KRbAu2 (P4/mmm)

This crystal was built from CsRbAu2 (P4/mmm) by replacing Cs by K.

Structure relaxed by r2SCAN in the program VASP. Also run on that structure: the hybrid HSE06 (VASP). Relaxed separately: PBEsol (VASP) and the machine-learned potential PET-OMAD-S.

Computing times, on virtual CPUs of a shared Intel Xeon server
Method | k-points | One run
r2SCAN (VASP) | 9×9×5 | not given
r2SCAN (GPAW) | 9×9×5 | 3.9 min on 4 CPUs
PBEsol (VASP) | 9×9×5 | not given
OFR2 (VASP) | 9×9×5 | not given
r2SCAN+D3(BJ) (VASP) | 9×9×5 | not given
HSE06 (VASP) | 8×8×6 | not given
PBE0 (VASP) | 4×4×2 | not given
PET-OMAD-S | n/a | under 1 s on 1 CPU
One run is the wall time to compute the 4-atom cell from scratch, at fixed geometry with those k-points, plus any analysis of its bands, orbitals and charges, which differs between methods. HSE06 (VASP) takes its exact exchange from every second k-point along each axis. Semilocal runs correct the energies, forces and stresses of PBE0 (VASP) for a coarse k-mesh, and a single run's time leaves them out.

data_KRbAu2
_symmetry_space_group_name_H-M 'P4/mmm'
_symmetry_Int_Tables_number 123
_cell_length_a 4.027
_cell_length_b 4.027
_cell_length_c 7.959
_cell_angle_alpha 90
_cell_angle_beta 90
_cell_angle_gamma 90
loop_
_atom_site_label
_atom_site_fract_x
_atom_site_fract_y
_atom_site_fract_z
Rb1 0 0 0.5
K1 0 0 0
Au1 0.5 0.5 0.2293

Property | r2SCAN | HSE06 | PBEsol | PET-OMAD-S
Band gap (eV) | 0.16 | 0.00 | 0.00 | n/a
Formation energy (eV/atom) | −0.314 | n/a | −0.113 | −0.102
Volume per atom (Å³) | 32.27 | n/a | 30.73 | 31.07
Bulk modulus (GPa) | n/a | n/a | 18 | 16
Shear modulus (GPa) | n/a | n/a | 7 | 9
Debye temperature from elasticity (K) | n/a | n/a | 105 | 121
Highest TO phonon at Γ (cm⁻¹) | 132 | n/a | 135 | 131

PBE0 typically makes a semiconductor's gap 0.5 eV too wide. The hybrid PBE0 in the program VASP disagrees on the band gap, giving 0.78 eV. LDA in the program GPAW disagrees on the volume per atom, giving 28.21 Å³.

At 0 K, r2SCAN finds no imaginary vibration at the zone centre.